Relaxed structures: Zr2Pd9Zn

In Zr2Pd9Zn, one Zr atom in 4 was replaced by Sc, Ti or Ta. All runs used one cell of 24 atoms, in which the atoms and the lattice relaxed.

Zr2Pd9Zn (P4/mmm), relaxed in r2SCAN:
{"group": "P4/mmm", "cell": {"a": 3.989, "c": 11.72}, "sites": [["Pd", "1c", 0.5, 0.5, 0], ["Pd", "2e", 0, 0.5, 0.5], ["Pd", "2h", 0.5, 0.5, 0.332], ["Pd", "4i", 0, 0.5, 0.1623], ["Zn", "1a", 0, 0, 0], ["Zr", "2g", 0, 0, 0.3245]]}

Zr2Pd9Zn (P4/mmm), relaxed in HSE06:
{"group": "P4/mmm", "cell": {"a": 3.983, "c": 11.77}, "sites": [["Pd", "1c", 0.5, 0.5, 0], ["Pd", "2e", 0, 0.5, 0.5], ["Pd", "2h", 0.5, 0.5, 0.3333], ["Pd", "4i", 0, 0.5, 0.1649], ["Zn", "1a", 0, 0, 0], ["Zr", "2g", 0, 0, 0.3246]]}

Sc substituting for Zr in Zr2Pd9Zn (P4/mmm), 1 in 4, relaxed in r2SCAN:
{"group": "I4mm", "cell": {"a": 5.629, "c": 23.456}, "sites": [["Pd", "4b", 0, 0.5, 0.166], ["Pd", "4b", 0, 0.5, 0.3341], ["Pd", "4b", 0, 0.5, 0.4999], ["Pd", "8c", 0.2499, 0.2499, 0.7501], ["Pd", "8c", 0.2499, 0.2499, 0.4189], ["Pd", "8c", 0.2499, 0.2499, 0.581], ["Sc", "2a", 0, 0, 0.163], ["Zn", "2a", 0, 0, 0.0003], ["Zn", "2a", 0, 0, 0.501], ["Zr", "2a", 0, 0, 0.3369], ["Zr", "2a", 0, 0, 0.6624], ["Zr", "2a", 0, 0, 0.8364]]}

Sc substituting for Zr in Zr2Pd9Zn (P4/mmm), 1 in 4, relaxed in PBEsol:
{"group": "I4mm", "cell": {"a": 5.587, "c": 23.273}, "sites": [["Pd", "4b", 0, 0.5, 0], ["Pd", "4b", 0, 0.5, 0.1658], ["Pd", "4b", 0, 0.5, 0.3342], ["Pd", "8c", 0.2499, 0.2499, 0.75], ["Pd", "8c", 0.2499, 0.2499, 0.4191], ["Pd", "8c", 0.25, 0.25, 0.5808], ["Sc", "2a", 0, 0, 0.1631], ["Zn", "2a", 0, 0, 0.0004], ["Zn", "2a", 0, 0, 0.5009], ["Zr", "2a", 0, 0, 0.3367], ["Zr", "2a", 0, 0, 0.6626], ["Zr", "2a", 0, 0, 0.8363]]}

Sc substituting for Zr in Zr2Pd9Zn (P4/mmm), 1 in 4, relaxed in HSE06:
{"group": "I4mm", "cell": {"a": 5.616, "c": 23.646}, "sites": [["Pd", "4b", 0, 0.5, 0.1669], ["Pd", "4b", 0, 0.5, 0.3334], ["Pd", "4b", 0, 0.5, 0.4998], ["Pd", "8c", 0.2495, 0.2495, 0.7503], ["Pd", "8c", 0.2496, 0.2496, 0.5824], ["Pd", "8c", 0.2498, 0.2498, 0.4173], ["Sc", "2a", 0, 0, 0.163], ["Zn", "2a", 0, 0, 0.0003], ["Zn", "2a", 0, 0, 0.5011], ["Zr", "2a", 0, 0, 0.3368], ["Zr", "2a", 0, 0, 0.6621], ["Zr", "2a", 0, 0, 0.8365]]}

Ti substituting for Zr in Zr2Pd9Zn (P4/mmm), 1 in 4, relaxed in r2SCAN:
{"group": "I4mm", "cell": {"a": 5.614, "c": 23.364}, "sites": [["Pd", "4b", 0, 0.5, 0.0008], ["Pd", "4b", 0, 0.5, 0.166], ["Pd", "4b", 0, 0.5, 0.3333], ["Pd", "8c", 0.2464, 0.2464, 0.0829], ["Pd", "8c", 0.2473, 0.2473, 0.2485], ["Pd", "8c", 0.2499, 0.2499, 0.4189], ["Ti", "2a", 0, 0, 0.1606], ["Zn", "2a", 0, 0, 0.5019], ["Zn", "2a", 0, 0, 0.9999], ["Zr", "2a", 0, 0, 0.3373], ["Zr", "2a", 0, 0, 0.6627], ["Zr", "2a", 0, 0, 0.8363]]}

Ti substituting for Zr in Zr2Pd9Zn (P4/mmm), 1 in 4, relaxed in PBEsol:
{"group": "I4mm", "cell": {"a": 5.565, "c": 23.25}, "sites": [["Pd", "4b", 0, 0.5, 0.0008], ["Pd", "4b", 0, 0.5, 0.1658], ["Pd", "4b", 0, 0.5, 0.3334], ["Pd", "8c", 0.2465, 0.2465, 0.0828], ["Pd", "8c", 0.2474, 0.2474, 0.2485], ["Pd", "8c", 0.2499, 0.2499, 0.419], ["Ti", "2a", 0, 0, 0.1611], ["Zn", "2a", 0, 0, 0.5018], ["Zn", "2a", 0, 0, 0.9999], ["Zr", "2a", 0, 0, 0.3369], ["Zr", "2a", 0, 0, 0.6629], ["Zr", "2a", 0, 0, 0.836]]}

Ti substituting for Zr in Zr2Pd9Zn (P4/mmm), 1 in 4, relaxed in HSE06:
{"group": "I4mm", "cell": {"a": 5.604, "c": 23.477}, "sites": [["Pd", "4b", 0, 0.5, 0.0008], ["Pd", "4b", 0, 0.5, 0.1667], ["Pd", "4b", 0, 0.5, 0.3327], ["Pd", "8c", 0.2466, 0.2466, 0.0842], ["Pd", "8c", 0.2474, 0.2474, 0.2487], ["Pd", "8c", 0.25, 0.25, 0.9176], ["Ti", "2a", 0, 0, 0.1598], ["Zn", "2a", 0, 0, 0.5015], ["Zn", "2a", 0, 0, 0], ["Zr", "2a", 0, 0, 0.3373], ["Zr", "2a", 0, 0, 0.6632], ["Zr", "2a", 0, 0, 0.8361]]}

Ta substituting for Zr in Zr2Pd9Zn (P4/mmm), 1 in 4, relaxed in r2SCAN:
{"group": "I4mm", "cell": {"a": 5.606, "c": 23.528}, "sites": [["Pd", "4b", 0, 0.5, 0.0008], ["Pd", "4b", 0, 0.5, 0.166], ["Pd", "4b", 0, 0.5, 0.333], ["Pd", "8c", 0.2466, 0.2466, 0.0831], ["Pd", "8c", 0.2473, 0.2473, 0.2484], ["Pd", "8c", 0.2498, 0.2498, 0.4186], ["Ta", "2a", 0, 0, 0.1617], ["Zn", "2a", 0, 0, 0.5011], ["Zn", "2a", 0, 0, 0.9992], ["Zr", "2a", 0, 0, 0.3379], ["Zr", "2a", 0, 0, 0.6626], ["Zr", "2a", 0, 0, 0.8376]]}

Ta substituting for Zr in Zr2Pd9Zn (P4/mmm), 1 in 4, relaxed in PBEsol:
{"group": "I4mm", "cell": {"a": 5.563, "c": 23.389}, "sites": [["Pd", "4b", 0, 0.5, 0.0007], ["Pd", "4b", 0, 0.5, 0.1659], ["Pd", "4b", 0, 0.5, 0.3332], ["Pd", "8c", 0.2469, 0.2469, 0.0829], ["Pd", "8c", 0.2476, 0.2476, 0.2485], ["Pd", "8c", 0.2498, 0.2498, 0.4187], ["Ta", "2a", 0, 0, 0.1621], ["Zn", "2a", 0, 0, 0.501], ["Zn", "2a", 0, 0, 0.9993], ["Zr", "2a", 0, 0, 0.3375], ["Zr", "2a", 0, 0, 0.6629], ["Zr", "2a", 0, 0, 0.8373]]}

Ta substituting for Zr in Zr2Pd9Zn (P4/mmm), 1 in 4, relaxed in HSE06:
{"group": "I4mm", "cell": {"a": 5.604, "c": 23.554}, "sites": [["Pd", "4b", 0, 0.5, 0.0008], ["Pd", "4b", 0, 0.5, 0.1666], ["Pd", "4b", 0, 0.5, 0.3325], ["Pd", "8c", 0.2467, 0.2467, 0.0841], ["Pd", "8c", 0.2473, 0.2473, 0.2484], ["Pd", "8c", 0.2499, 0.2499, 0.4176], ["Ta", "2a", 0, 0, 0.1613], ["Zn", "2a", 0, 0, 0.5009], ["Zn", "2a", 0, 0, 0.9993], ["Zr", "2a", 0, 0, 0.3381], ["Zr", "2a", 0, 0, 0.6629], ["Zr", "2a", 0, 0, 0.8377]]}
